Relaxed structures: Ir

In pure Ir, a fraction x of the Ir atoms was replaced by Co. Every composition used one cell of 4 atoms, and the atoms and the lattice relaxed.

CoIr (P4/mmm), spin-polarized, relaxed in PBEsol (VASP):
{"group": "P4/mmm", "cell": {"a": 2.619, "c": 3.544}, "sites": [["Co", "1a", 0, 0, 0], ["Ir", "1d", 0.5, 0.5, 0.5]]}

CoIr (P4/mmm), spin-polarized, relaxed in LDA (GPAW):
{"group": "P4/mmm", "cell": {"a": 2.595, "c": 3.524}, "sites": [["Co", "1a", 0, 0, 0], ["Ir", "1d", 0.5, 0.5, 0.5]]}

CoIr (P4/mmm), spin-polarized, relaxed in r2SCAN (VASP) (doubtful):
{"group": "P4/mmm", "cell": {"a": 2.677, "c": 3.621}, "sites": [["Co", "1a", 0, 0, 0], ["Ir", "1d", 0.5, 0.5, 0.5]]}

Co3Ir (Pm-3m), spin-polarized, relaxed in PBEsol (VASP):
{"group": "Pm-3m", "cell": {"a": 3.548}, "sites": [["Co", "3d", 0, 0, 0.5], ["Ir", "1b", 0.5, 0.5, 0.5]]}
